TaNbTiSi6 (P2)

TaNbTiSi6 was modelled from TaNbMoSi6 (P2; itself made from TaSi2 by substitution) by replacing Mo by Ti.

How was it computed?
We optimised the atoms and lattice with plane-wave PBE, keeping the symmetry. For comparison we relaxed it with the machine-learned potential PET-OMat-S.

Computing times, on virtual CPUs of a shared Intel Xeon (Granite Rapids) server
Method | k-points | One run
PBE | 8×5×7 | 1.8 min on 1 CPU
r2SCAN | 8×5×7 | 3.4 min on 2 CPUs
PET-OMat-S | n/a | under 1 s on 1 CPU
One run is the wall time to compute the 9-atom cell from scratch, at fixed geometry with those k-points, plus any analysis of its bands, orbitals and charges, which differs between methods.

The density of states is a broadened average over interpolated bands, and can be 20% or more from the value at the Fermi level itself.

Where are the atoms?
The crystal is monoclinic (P2). Its primitive cell in POSCAR format:
TaNbTiSi6
1.0
-4.772 0 -0.0008
0 -6.6049 0
2.3867 0 4.1483
Si Nb Ti Ta
6 1 1 1
Direct
0.844 0.9996 0.6868
0.1643 0.3311 0.8399
0.675 0.6694 0.8401
0.156 0.9996 0.3132
0.8357 0.3311 0.1601
0.325 0.6694 0.1599
0 0.666 0.5
0.5 0.0007 0
0.5 0.3332 0.5

What does the calculation predict?
Property | Method and value
Formation energy (eV/atom) | PBE gives −0.545, PET-OMat-S gives −0.518
Volume per atom (Å³) | PBE gives 14.53, PET-OMat-S gives 14.57
Bulk modulus (GPa) | PET-OMat-S gives 164
Density of states at E_F (states/eV per atom) | PBE gives 0.25

It has no band gap in PBE, and the states at the Fermi level are mainly Ti d, Nb d and Ta d.

What is known of its stability?
At 0 K, PET-OMat-S finds no imaginary vibration in a supercell of 72 atoms.